Relaxed structures: RbCaSbI6

Biaxial strain was applied to RbCaSbI6 in the (0001) plane. Positive strain is tensile. Indices refer to the conventional cell of the ordered crystal (P312). The atoms and the rest of the lattice relaxed, so that the only stress is the imposed one.

RbCaSbI6 (P312), relaxed in SG4 (VASP):
{"group": "P312", "cell": {"a": 7.831, "c": 8.298}, "sites": [["Ca", "1d", "1/3", "2/3", 0.5], ["I", "6l", 0.3696, 0.009, 0.712], ["Rb", "1a", 0, 0, 0], ["Sb", "1f", "2/3", "1/3", 0.5]]}

RbCaSbI6 (P312), relaxed in r2SCAN+D4 (VASP):
{"group": "P312", "cell": {"a": 7.94, "c": 7.763}, "sites": [["Ca", "1d", "1/3", "2/3", 0.5], ["I", "6l", 0.3752, 0.0085, 0.7301], ["Rb", "1a", 0, 0, 0], ["Sb", "1f", "2/3", "1/3", 0.5]]}

RbCaSbI6 (P312), -0.75% biaxial strain in the (0001) plane, relaxed in HSE06 (our DFT code):
{"group": "P312", "cell": {"a": 7.904, "c": 8.257}, "sites": [["Ca", "1d", "1/3", "2/3", 0.5], ["I", "6l", 0.3713, 0.0101, 0.7152], ["Rb", "1a", 0, 0, 0], ["Sb", "1f", "2/3", "1/3", 0.5]]}

RbCaSbI6 (P312), -0.75% biaxial strain in the (0001) plane, relaxed in PBEsol (our DFT code):
{"group": "P312", "cell": {"a": 7.801, "c": 7.992}, "sites": [["Ca", "1d", "1/3", "2/3", 0.5], ["I", "6l", 0.3722, 0.0072, 0.7229], ["Rb", "1a", 0, 0, 0], ["Sb", "1f", "2/3", "1/3", 0.5]]}

RbCaSbI6 (P312), -0.75% biaxial strain in the (0001) plane, relaxed in r2SCAN (our DFT code):
{"group": "P312", "cell": {"a": 7.899, "c": 8.092}, "sites": [["Ca", "1d", "1/3", "2/3", 0.5], ["I", "6l", 0.3702, 0.0084, 0.7209], ["Rb", "1a", 0, 0, 0], ["Sb", "1f", "2/3", "1/3", 0.5]]}

RbCaSbI6 (P312), -0.75% biaxial strain in the (0001) plane, relaxed in SG4 (VASP):
{"group": "P312", "cell": {"a": 7.772, "c": 8.405}, "sites": [["Ca", "1d", "1/3", "2/3", 0.5], ["I", "6l", 0.3662, 0.0087, 0.7098], ["Rb", "1a", 0, 0, 0], ["Sb", "1f", "2/3", "1/3", 0.5]]}

RbCaSbI6 (P312), -0.75% biaxial strain in the (0001) plane, relaxed in r2SCAN+D4 (VASP):
{"group": "P312", "cell": {"a": 7.879, "c": 7.872}, "sites": [["Ca", "1d", "1/3", "2/3", 0.5], ["I", "6l", 0.3727, 0.0082, 0.7278], ["Rb", "1a", 0, 0, 0], ["Sb", "1f", "2/3", "1/3", 0.5]]}

RbCaSbI6 (P312), +0.75% biaxial strain in the (0001) plane, relaxed in HSE06 (our DFT code):
{"group": "P312", "cell": {"a": 8.024, "c": 8.061}, "sites": [["Ca", "1d", "1/3", "2/3", 0.5], ["I", "6l", 0.3764, 0.0107, 0.7188], ["Rb", "1a", 0, 0, 0], ["Sb", "1f", "2/3", "1/3", 0.5]]}

RbCaSbI6 (P312), +0.75% biaxial strain in the (0001) plane, relaxed in PBEsol (our DFT code):
{"group": "P312", "cell": {"a": 7.918, "c": 7.742}, "sites": [["Ca", "1d", "1/3", "2/3", 0.5], ["I", "6l", 0.3791, 0.0078, 0.7293], ["Rb", "1a", 0, 0, 0], ["Sb", "1f", "2/3", "1/3", 0.5]]}

RbCaSbI6 (P312), +0.75% biaxial strain in the (0001) plane, relaxed in r2SCAN (our DFT code):
{"group": "P312", "cell": {"a": 8.019, "c": 7.882}, "sites": [["Ca", "1d", "1/3", "2/3", 0.5], ["I", "6l", 0.3756, 0.0089, 0.7253], ["Rb", "1a", 0, 0, 0], ["Sb", "1f", "2/3", "1/3", 0.5]]}

RbCaSbI6 (P312), +0.75% biaxial strain in the (0001) plane, relaxed in SG4 (VASP):
{"group": "P312", "cell": {"a": 7.889, "c": 8.193}, "sites": [["Ca", "1d", "1/3", "2/3", 0.5], ["I", "6l", 0.3728, 0.0092, 0.7142], ["Rb", "1a", 0, 0, 0], ["Sb", "1f", "2/3", "1/3", 0.5]]}

RbCaSbI6 (P312), +0.75% biaxial strain in the (0001) plane, relaxed in r2SCAN+D4 (VASP):
{"group": "P312", "cell": {"a": 7.998, "c": 7.677}, "sites": [["Ca", "1d", "1/3", "2/3", 0.5], ["I", "6l", 0.3771, 0.0089, 0.7316], ["Rb", "1a", 0, 0, 0], ["Sb", "1f", "2/3", "1/3", 0.5]]}

RbCaSbI6 (P312), +1.5% biaxial strain in the (0001) plane, relaxed in HSE06 (our DFT code):
{"group": "P312", "cell": {"a": 8.084, "c": 7.971}, "sites": [["Ca", "1d", "1/3", "2/3", 0.5], ["I", "6l", 0.3786, 0.011, 0.7204], ["Rb", "1a", 0, 0, 0], ["Sb", "1f", "2/3", "1/3", 0.5]]}

RbCaSbI6 (P312), +1.5% biaxial strain in the (0001) plane, relaxed in PBEsol (our DFT code):
{"group": "P312", "cell": {"a": 7.977, "c": 7.642}, "sites": [["Ca", "1d", "1/3", "2/3", 0.5], ["I", "6l", 0.3814, 0.0081, 0.7314], ["Rb", "1a", 0, 0, 0], ["Sb", "1f", "2/3", "1/3", 0.5]]}

RbCaSbI6 (P312), +1.5% biaxial strain in the (0001) plane, relaxed in r2SCAN (our DFT code):
{"group": "P312", "cell": {"a": 8.078, "c": 7.79}, "sites": [["Ca", "1d", "1/3", "2/3", 0.5], ["I", "6l", 0.3777, 0.0092, 0.727], ["Rb", "1a", 0, 0, 0], ["Sb", "1f", "2/3", "1/3", 0.5]]}

RbCaSbI6 (P312), +1.5% biaxial strain in the (0001) plane, relaxed in SG4 (VASP):
{"group": "P312", "cell": {"a": 7.948, "c": 8.083}, "sites": [["Ca", "1d", "1/3", "2/3", 0.5], ["I", "6l", 0.3761, 0.0095, 0.7167], ["Rb", "1a", 0, 0, 0], ["Sb", "1f", "2/3", "1/3", 0.5]]}

RbCaSbI6 (P312), +1.5% biaxial strain in the (0001) plane, relaxed in LDA (GPAW) (doubtful: it relaxed to a cell whose proportions differ from the given one's by over 8%):
{"group": "P312", "cell": {"a": 7.91, "c": 7.196}, "sites": [["Ca", "1d", "1/3", "2/3", 0.5], ["I", "6l", 0.383, 0.0067, 0.7442], ["Rb", "1a", 0, 0, 0], ["Sb", "1f", "2/3", "1/3", 0.5]]}

RbCaSbI6 (P312), +1.5% biaxial strain in the (0001) plane, relaxed in r2SCAN+D4 (VASP):
{"group": "P312", "cell": {"a": 8.058, "c": 7.589}, "sites": [["Ca", "1d", "1/3", "2/3", 0.5], ["I", "6l", 0.3787, 0.0092, 0.733], ["Rb", "1a", 0, 0, 0], ["Sb", "1f", "2/3", "1/3", 0.5]]}

RbCaSbI6 (P312), +1.5% biaxial strain in the (0001) plane, other dimensions held, relaxed in HSE06 (our DFT code):
{"group": "P312", "cell": {"a": 8.084, "c": 8.158}, "sites": [["Ca", "1d", "1/3", "2/3", 0.5], ["I", "6l", 0.377, 0.0112, 0.7152], ["Rb", "1a", 0, 0, 0], ["Sb", "1f", "2/3", "1/3", 0.5]]}

RbCaSbI6 (P312), +1.5% biaxial strain in the (0001) plane, other dimensions held, relaxed in PBEsol (our DFT code):
{"group": "P312", "cell": {"a": 7.977, "c": 7.866}, "sites": [["Ca", "1d", "1/3", "2/3", 0.5], ["I", "6l", 0.3783, 0.0083, 0.7239], ["Rb", "1a", 0, 0, 0], ["Sb", "1f", "2/3", "1/3", 0.5]]}

RbCaSbI6 (P312), +1.5% biaxial strain in the (0001) plane, other dimensions held, relaxed in r2SCAN (our DFT code):
{"group": "P312", "cell": {"a": 8.078, "c": 7.984}, "sites": [["Ca", "1d", "1/3", "2/3", 0.5], ["I", "6l", 0.3758, 0.0095, 0.7213], ["Rb", "1a", 0, 0, 0], ["Sb", "1f", "2/3", "1/3", 0.5]]}

RbCaSbI6 (P312), +1.5% biaxial strain in the (0001) plane, other dimensions held, relaxed in SG4 (VASP):
{"group": "P312", "cell": {"a": 7.948, "c": 8.3}, "sites": [["Ca", "1d", "1/3", "2/3", 0.5], ["I", "6l", 0.3735, 0.0097, 0.7104], ["Rb", "1a", 0, 0, 0], ["Sb", "1f", "2/3", "1/3", 0.5]]}

RbCaSbI6 (P312), +1.5% biaxial strain in the (0001) plane, other dimensions held, relaxed in r2SCAN+D4 (VASP):
{"group": "P312", "cell": {"a": 8.058, "c": 7.77}, "sites": [["Ca", "1d", "1/3", "2/3", 0.5], ["I", "6l", 0.3774, 0.0094, 0.7279], ["Rb", "1a", 0, 0, 0], ["Sb", "1f", "2/3", "1/3", 0.5]]}
